Relaxed structures: MoPtNi

Films of MoPtNi with (100) faces were cut to different thicknesses. Each has the bulk's composition, and bare surfaces. Indices refer to the conventional cell of the ordered crystal (Imm2). The in-plane lattice was held at the bulk's, and all atoms relaxed.

The (100) surface of MoPtNi (Imm2), 4.0 Å film, relaxed in PBEsol (Quantum ESPRESSO):
9
Lattice="3.7558 0 0 0 7.9826 0 0 0 15.694" pbc="T T F"
Pt 1.878 6.674 6.492
Ni 1.878 1.263 6.645
Mo 1.878 4.06 6.734
Pt 0 2.548 7.847
Ni 0 5.401 7.847
Mo 0 7.969 7.847
Ni 1.878 1.263 9.049
Mo 1.878 4.06 8.96
Pt 1.878 6.674 9.202

The (100) surface of MoPtNi (Imm2), 5.4 Å film, relaxed in PBEsol (Quantum ESPRESSO):
12
Lattice="3.7558 0 0 0 7.9826 0 0 0 17.041" pbc="T T F"
Pt 1.878 6.631 6.583
Ni 1.878 1.238 6.657
Mo 1.878 4.056 6.814
Pt 0 2.634 7.609
Mo 0 0.043 7.753
Ni 0 5.355 7.785
Ni 1.878 1.363 9.256
Mo 1.878 4.035 9.288
Pt 1.878 6.625 9.432
Mo 0 0.065 10.227
Ni 0 5.229 10.384
Pt 0 2.64 10.458

The (100) surface of MoPtNi (Imm2), 6.7 Å film, relaxed in PBEsol (Quantum ESPRESSO):
15
Lattice="3.7558 0 0 0 7.9826 0 0 0 18.388" pbc="T T F"
Pt 1.878 6.633 6.571
Ni 1.878 1.267 6.692
Mo 1.878 4.031 6.674
Pt 0 2.647 7.701
Mo 0 0.043 7.757
Ni 0 5.297 7.785
Ni 1.878 1.356 9.194
Mo 1.878 4.028 9.194
Pt 1.878 6.668 9.194
Mo 0 0.043 10.631
Ni 0 5.297 10.603
Pt 0 2.647 10.687
Ni 1.878 1.267 11.696
Mo 1.878 4.031 11.714
Pt 1.878 6.633 11.817
